Trigonal Cu3NbSeTe3 from first principles

The starting structure is a calculated one from the Open Quantum Materials Database.

Method
VASP relaxed the cell in PBEsol, with PBE PAW potentials (Cu, Se, Nb_sv, Te), a 520 eV cutoff, Gaussian smearing of 0.02 eV. A copy was also relaxed with the hybrid HSE06 (VASP), the machine-learned potential MACE-MPA-0+D3(BJ) and r2SCAN (GPAW).

Computing times, on virtual CPUs of a shared Intel Xeon server
Method | k-points | One run
PBEsol (VASP) | 4×4×4 | not given
r2SCAN (GPAW) | 4×4×4 | 96 s on 2 CPUs
MGGAC (VASP) | 4×4×4 | not given
DD-RSH-CAM (VASP) | 2×2×2 | not given
HSE06 (VASP) | 3×3×3 | not given
MACE-MPA-0+D3(BJ) | n/a | under 1 s on 1 CPU
One run is the wall time to compute the 8-atom cell from scratch, at fixed geometry with those k-points, plus any analysis of its bands, orbitals and charges, which differs between methods. One run of DD-RSH-CAM (VASP) leaves out the run for its permittivity. Semilocal runs correct the energies, forces and stresses of HSE06 (VASP) for a coarse k-mesh, and a single run's time leaves them out.

Spin-orbit coupling is left out of the properties listed below, though the crystal holds Te. The HSE06 k-mesh is coarse, which can put its gap about 0.05 eV off.

Structure
data_Cu3NbSeTe3
_symmetry_space_group_name_H-M 'R3m'
_symmetry_Int_Tables_number 160
_cell_length_a 8.145
_cell_length_b 8.145
_cell_length_c 10.191
_cell_angle_alpha 90
_cell_angle_beta 90
_cell_angle_gamma 120
loop_
_atom_site_label
_atom_site_fract_x
_atom_site_fract_y
_atom_site_fract_z
Cu1 0.1642 0.3285 0.0004
Se1 0 0 0.9279
Nb1 0 0 0.1677
Te1 0.177 0.3539 0.2536

Stability
At 0 K, PBEsol finds no imaginary vibration at the zone centre.

Properties
Property | PBEsol | HSE06 | MACE-MPA-0+D3(BJ) | r2SCAN
Band gap (eV) | 0.82 | 1.61 | n/a | 1.08
Formation energy (eV/atom) | −0.310 | −0.491 | −0.256 | −0.435
Volume per atom (Å³) | 24.40 | 26.26 | 24.36 | 25.59
Mean static permittivity | 10.3 | n/a | n/a | n/a
Bulk modulus (GPa) | 38 | n/a | 33 | 35
Harmonic-mean electron mass (m_e) | 0.961 | 0.977 | n/a | 0.983
Harmonic-mean hole mass (m_e) | 0.36 | 0.41 | n/a | 0.41
Mean electronic permittivity | 9.95 | n/a | n/a | n/a

In PBEsol the gap is indirect; the valence edge is mainly Te p and Cu d.